Relaxed structures: RuCuZn2

The crystal structure of RuCuZn2 was changed from P4/mmm to Fm-3m or R-3m. The composition was held, and the atoms and the lattice relaxed within each structure's symmetry.

RuCuZn2 (P4/mmm), relaxed in PBEsol (VASP):
{"group": "P4/mmm", "cell": {"a": 3.935, "c": 3.301}, "sites": [["Cu", "1c", 0.5, 0.5, 0], ["Ru", "1a", 0, 0, 0], ["Zn", "2e", 0, 0.5, 0.5]]}

RuCuZn2 (Fm-3m), relaxed in PBEsol (VASP):
{"group": "Fm-3m", "cell": {"a": 5.892}, "sites": [["Cu", "4b", 0, 0, 0.5], ["Ru", "4a", 0, 0, 0], ["Zn", "8c", 0.25, 0.25, 0.25]]}

RuCuZn2 (R-3m), relaxed in PBEsol (VASP):
{"group": "R-3m", "cell": {"a": 2.679, "c": 25.073}, "sites": [["Cu", "3b", 0, 0, 0.5], ["Ru", "3a", 0, 0, 0], ["Zn", "6c", 0, 0, 0.2482]]}
